Relaxed structures: LaPdGa2

In LaPdGa2, every La atom was replaced by Y, Sm or Lu. Each began in the structure of LaPdGa2, and the atoms and the lattice relaxed within its symmetry.

LuPdGa2 (Cmmm), held on the lattice of LaPdGa2, relaxed in PBE (VASP):
{"group": "Cmmm", "cell": {"a": 4.335, "b": 18.496, "c": 4.339}, "sites": [["Ga", "2b", 0, 0.5, 0], ["Ga", "2d", 0, 0, 0.5], ["Ga", "4j", 0, 0.2862, 0.5], ["Lu", "4i", 0, 0.143, 0], ["Pd", "4j", 0, 0.4207, 0.5]]}
